Relaxed structures: K2ZrWO6

Biaxial strain was applied to K2ZrWO6 in the (100) plane. Positive strain is tensile. Indices refer to the conventional cell of the ordered crystal (P4/mmm). The atoms and the rest of the lattice relaxed, so that the only stress is the imposed one.

K2ZrWO6 (P4/mmm), -0.8% biaxial strain in the (100) plane, relaxed in PBEsol (Quantum ESPRESSO):
{"group": "Pmmm", "cell": {"a": 3.988, "b": 4.032, "c": 8.086}, "sites": [["K", "2t", 0.5, 0.5, 0.2586], ["O", "1b", 0.5, 0, 0], ["O", "1d", 0.5, 0, 0.5], ["O", "1e", 0, 0.5, 0], ["O", "1g", 0, 0.5, 0.5], ["O", "2q", 0, 0, 0.2301], ["W", "1a", 0, 0, 0], ["Zr", "1c", 0, 0, 0.5]]}

K2ZrWO6 (P4/mmm), -1.6% biaxial strain in the (100) plane, relaxed in PBEsol (Quantum ESPRESSO):
{"group": "Pmmm", "cell": {"a": 3.956, "b": 4.043, "c": 8.021}, "sites": [["K", "2t", 0.5, 0.5, 0.2588], ["O", "1b", 0.5, 0, 0], ["O", "1d", 0.5, 0, 0.5], ["O", "1e", 0, 0.5, 0], ["O", "1g", 0, 0.5, 0.5], ["O", "2q", 0, 0, 0.2311], ["W", "1a", 0, 0, 0], ["Zr", "1c", 0, 0, 0.5]]}

K2ZrWO6 (P4/mmm), -2.4% biaxial strain in the (100) plane, relaxed in PBEsol (Quantum ESPRESSO):
{"group": "Pmmm", "cell": {"a": 3.924, "b": 4.055, "c": 7.956}, "sites": [["K", "2t", 0.5, 0.5, 0.2589], ["O", "1b", 0.5, 0, 0], ["O", "1d", 0.5, 0, 0.5], ["O", "1e", 0, 0.5, 0], ["O", "1g", 0, 0.5, 0.5], ["O", "2q", 0, 0, 0.2321], ["W", "1a", 0, 0, 0], ["Zr", "1c", 0, 0, 0.5]]}

K2ZrWO6 (P4/mmm), -2.4% biaxial strain in the (100) plane, other dimensions held, relaxed in PBEsol (Quantum ESPRESSO):
{"group": "Pmmm", "cell": {"a": 3.924, "b": 4.021, "c": 7.956}, "sites": [["K", "2t", 0.5, 0.5, 0.259], ["O", "1b", 0.5, 0, 0], ["O", "1d", 0.5, 0, 0.5], ["O", "1e", 0, 0.5, 0], ["O", "1g", 0, 0.5, 0.5], ["O", "2q", 0, 0, 0.2321], ["W", "1a", 0, 0, 0], ["Zr", "1c", 0, 0, 0.5]]}
